Relaxed structures: Ti3CN2

In Ti3CN2, every Ti atom was replaced by V or Zr. Each began in the structure of Ti3CN2, and the atoms and the lattice relaxed within its symmetry.

Ti3CN2 (C2/m), relaxed in r2SCAN+D3(BJ):
{"group": "C2/m", "cell": {"a": 9.492, "b": 4.243, "c": 6.004, "beta": 108.5}, "sites": [["C", "4i", 0.1673, 0.5, 0.8326], ["N", "2a", 0, 0, 0], ["N", "2c", 0, 0, 0.5], ["N", "4i", 0.1669, 0.5, 0.3348], ["Ti", "2b", 0, 0.5, 0], ["Ti", "2d", 0, 0.5, 0.5], ["Ti", "4i", 0.167, 0, 0.8341], ["Ti", "4i", 0.169, 0, 0.3323]]}

V3CN2 (C2/m), relaxed in PBEsol:
{"group": "C2/m", "cell": {"a": 9.158, "b": 4.08, "c": 5.792, "beta": 108.62}, "sites": [["C", "4i", 0.1648, 0.5, 0.8336], ["N", "2a", 0, 0, 0], ["N", "2c", 0, 0, 0.5], ["N", "4i", 0.1676, 0.5, 0.334], ["V", "2b", 0, 0.5, 0], ["V", "2d", 0, 0.5, 0.5], ["V", "4i", 0.1683, 0, 0.84], ["V", "4i", 0.1732, 0, 0.3293]]}

Zr3CN2 (C2/m), relaxed in r2SCAN:
{"group": "C2/m", "cell": {"a": 10.351, "b": 4.625, "c": 6.548, "beta": 108.43}, "sites": [["C", "4i", 0.1673, 0.5, 0.8318], ["N", "2a", 0, 0, 0], ["N", "2c", 0, 0, 0.5], ["N", "4i", 0.1672, 0.5, 0.3355], ["Zr", "2b", 0, 0.5, 0], ["Zr", "2d", 0, 0.5, 0.5], ["Zr", "4i", 0.1675, 0, 0.8346], ["Zr", "4i", 0.168, 0, 0.3317]]}

Zr3CN2 (C2/m), relaxed in PBEsol:
{"group": "C2/m", "cell": {"a": 10.27, "b": 4.59, "c": 6.498, "beta": 108.44}, "sites": [["C", "4i", 0.1673, 0.5, 0.8322], ["N", "2a", 0, 0, 0], ["N", "2c", 0, 0, 0.5], ["N", "4i", 0.1671, 0.5, 0.3351], ["Zr", "2b", 0, 0.5, 0], ["Zr", "2d", 0, 0.5, 0.5], ["Zr", "4i", 0.167, 0, 0.8339], ["Zr", "4i", 0.1674, 0, 0.3322]]}

Zr3CN2 (C2/m), relaxed in r2SCAN+D3(BJ):
{"group": "C2/m", "cell": {"a": 10.315, "b": 4.609, "c": 6.526, "beta": 108.44}, "sites": [["C", "4i", 0.1673, 0.5, 0.8318], ["N", "2a", 0, 0, 0], ["N", "2c", 0, 0, 0.5], ["N", "4i", 0.1672, 0.5, 0.3355], ["Zr", "2b", 0, 0.5, 0], ["Zr", "2d", 0, 0.5, 0.5], ["Zr", "4i", 0.1674, 0, 0.8345], ["Zr", "4i", 0.1679, 0, 0.3318]]}

Zr3CN2 (C2/m), held on the lattice of Ti3CN2, relaxed in r2SCAN:
{"group": "C2/m", "cell": {"a": 9.534, "b": 4.261, "c": 6.03, "beta": 108.5}, "sites": [["C", "4i", 0.1675, 0.5, 0.8325], ["N", "2a", 0, 0, 0], ["N", "2c", 0, 0, 0.5], ["N", "4i", 0.167, 0.5, 0.3348], ["Zr", "2b", 0, 0.5, 0], ["Zr", "2d", 0, 0.5, 0.5], ["Zr", "4i", 0.1662, 0, 0.3327], ["Zr", "4i", 0.1666, 0, 0.8329]]}

Zr3CN2 (C2/m), held on the lattice of Ti3CN2, relaxed in PBEsol:
{"group": "C2/m", "cell": {"a": 9.467, "b": 4.232, "c": 5.987, "beta": 108.5}, "sites": [["C", "4i", 0.1677, 0.5, 0.833], ["N", "2a", 0, 0, 0], ["N", "2c", 0, 0, 0.5], ["N", "4i", 0.1669, 0.5, 0.3344], ["Zr", "2b", 0, 0.5, 0], ["Zr", "2d", 0, 0.5, 0.5], ["Zr", "4i", 0.1659, 0, 0.3332], ["Zr", "4i", 0.1663, 0, 0.8323]]}
